Computed properties of HfAuLi2 (F-43m)

HfAuLi2 was built from HfPdZn2 (F-43m) by replacing Pd by Au, then replacing Zn by Li.

How was it computed?
r2SCAN: meta-GGA DFT (our DFT code), gave the structure
HSE06: hybrid DFT (our DFT code), relaxed for itself
RPA@r2SCAN: random-phase approximation (VASP), at the r2SCAN geometry
SevenNet-l3i5: machine-learned potential, relaxed for itself

Computing times, on virtual CPUs of a shared AMD EPYC server
Method | k-points | One run
r2SCAN (our DFT code) | 9×9×9 | 25 s on 1 CPU
r2SCAN (GPAW) | 9×9×9 | not given
SCAN (GPAW) | 9×9×9 | not given
HSE06 (our DFT code) | 7×7×7 | 40 s on 2 CPUs
RPA@r2SCAN (VASP) | n/a | not given
SevenNet-l3i5 | n/a | under 1 s on 1 CPU
One run is the wall time to compute the 4-atom cell from scratch, at fixed geometry with those k-points, plus any analysis of its bands, orbitals and charges, which differs between methods. The RPA's time for a cell covers about twenty starts of its program, on the primitive cell and several k-meshes, which count as one run.

The RPA's numerical error is about 5 meV per atom in a crystal with a clear gap and 15 in one without, or at times three times that, so it doesn't resolve smaller differences. The Fermi velocity is from interpolated bands, which at times puts it 10 to 20% too low. HSE06 tends to make a metal's bands too wide and its moments too large, so a GGA is often nearer to measurement. The density of states is a broadened average over interpolated bands, and can be 20% or more from the value at the Fermi level itself.

Where are the atoms?
The crystal is cubic, F-43m (No. 216), with a = 6.425 Å. Its sites are Li 4b (0, 0, 1/2), 4d (1/4, 1/4, 3/4); Au 4c (1/4, 1/4, 1/4); Hf 4a (0, 0, 0).

What does the calculation predict?
Property | r2SCAN | HSE06 | RPA@r2SCAN | SevenNet-l3i5
Formation energy (eV/atom) | −0.194 | −0.149 | −0.120 | −0.137
Volume per atom (Å³) | 16.58 | 16.73 | n/a | 16.97
Bulk modulus (GPa) | n/a | 81 | n/a | 82
Density of states at E_F (states/eV per atom) | 1.23 | 1.15 | n/a | n/a
Highest phonon at Γ (cm⁻¹) | 398 | 396 | n/a | 309
Mean Fermi velocity (10⁵ m/s) | 1.5 | 1.9 | n/a | n/a

It has no band gap in r2SCAN. It has none in HSE06 either. SCAN in the program GPAW disagrees on the formation energy, giving −0.346 eV/atom.

What is known of its stability?
At 0 K, r2SCAN finds no imaginary vibration at the zone centre, though SevenNet-l3i5 finds it unstable, with imaginary vibration in a supercell of 32 atoms (down to 56i cm⁻¹).